Crystal record: MnFeAlO4 (Pnma)

The starting structure is that of MnFeSiO4 (Pnma), with Si replaced by Al.

Method
VASP relaxed the atoms and the lattice in PBE+U, with PBE PAW potentials (O, Al, Mn_pv, Fe_pv), a 520 eV cutoff, Gaussian smearing of 0.05 eV, U = 3.9 eV on Mn d, U = 5.3 eV on Fe d and 2×4×5 k-points along the computed cell's own vectors. r2SCAN was run once at that geometry, with no U, from the same starting spins. The spins are collinear and spin–orbit coupling is left out, so no moment has an orbital part. An atom's moment is the part within a sphere round it, so the atoms' moments needn't add up to the cell's. In a test, such moments on V to Ni lay typically 0.2 to 0.4 μB from measured ordered moments. In a test, a search of spin orders like the one below ended with antiparallel spins for three in four known antiferromagnets, and with parallel ones for seven in eight ferromagnets.

Computing times, on virtual CPUs of a shared Intel Xeon server
Method | k-points | Work | Runs | Total CPU time
PBE+U (VASP) | 2×4×5 | 1 cell of 28 atoms, relaxed | 6 | 3.2 h
r2SCAN (VASP) | 2×4×5 | 1 cell of 28 atoms, fixed geometry | 1 | 75 min
A total includes any relaxation, mostly from another method's geometry, and further runs for band edges, spin states, other properties or references, whose cells and meshes can differ.

The PBE+U formation energy is against the pure elements, each relaxed by the same method but with no U on Mn or Fe. It includes the fitted corrections of Wang et al. (2021) that the Materials Project uses: −0.687 eV for each O, −1.668 eV for each Mn and −2.256 eV for each Fe. In a test on known compounds, such values lay typically 0.05 eV per atom from measured enthalpies, and over 0.18 in one case of ten. It doesn't show whether the crystal is stable against other compounds.

Results
Net spin moment of the 28-atom cell: PBE+U gives 0.00 μB, r2SCAN gives 0.00 μB
Formation energy: PBE+U gives −2.368 eV/atom
Volume: PBE+U gives 11.22 Å³ per atom

In PBE+U the state given has antiparallel spins that cancel, and a gap at the computed k-points. Its spins started with sizes of 5 μB on Mn and 5 μB on Fe. The crystal was first relaxed from a start with parallel spins, and two other patterns of signs were then tried at that geometry. The lower lay 90 meV per atom of Fe or Mn below the first state, so it was relaxed in its turn and is the one given. The first had parallel spins, with a net moment of 40.00 μB for this cell. An order that wasn't tried may lie lower. The relaxation kept the symmetry of the atoms and their starting spins. Any distortions of under 0.02 Å were then averaged out.

Structure
The crystal is orthorhombic (Pnma). Its 28-atom cell in POSCAR format:
MnFeAlO4
1.0
10.3811 0 0
0 6.0318 0
0 0 5.0165
O Al Mn Fe
16 4 4 4
Direct
0.3266 0.978 0.7736
0.8266 0.522 0.7264
0.6734 0.478 0.2264
0.1734 0.022 0.2736
0.6734 0.022 0.2264
0.1734 0.478 0.2736
0.3266 0.522 0.7736
0.8266 0.978 0.7264
0.0595 0.75 0.6932
0.5595 0.75 0.8068
0.9405 0.25 0.3068
0.4405 0.25 0.1932
0.3969 0.75 0.2952
0.8969 0.75 0.2048
0.6031 0.25 0.7048
0.1031 0.25 0.7952
0.3996 0.75 0.9471
0.8996 0.75 0.5529
0.6004 0.25 0.0529
0.1004 0.25 0.4471
0.5 0 0.5
0 0.5 0
0.5 0.5 0.5
0 0 0
0.2232 0.75 0.4938
0.7232 0.75 0.0062
0.7768 0.25 0.5062
0.2768 0.25 0.9938

Spin moments in μB, in the same order of atoms:
PBE+U: −0.01 0.01 −0.01 0.01 −0.01 0.01 −0.01 0.01 0.05 −0.05 0.05 −0.05 0.10 −0.10 0.10 −0.10 0.00 0.00 0.00 0.00 4.58 −4.58 4.58 −4.58 4.28 −4.28 4.28 −4.28
r2SCAN: −0.02 0.02 −0.02 0.02 −0.02 0.02 −0.02 0.02 0.05 −0.05 0.05 −0.05 0.12 −0.12 0.12 −0.12 0.00 0.00 0.00 0.00 4.44 −4.44 4.44 −4.44 4.07 −4.07 4.07 −4.07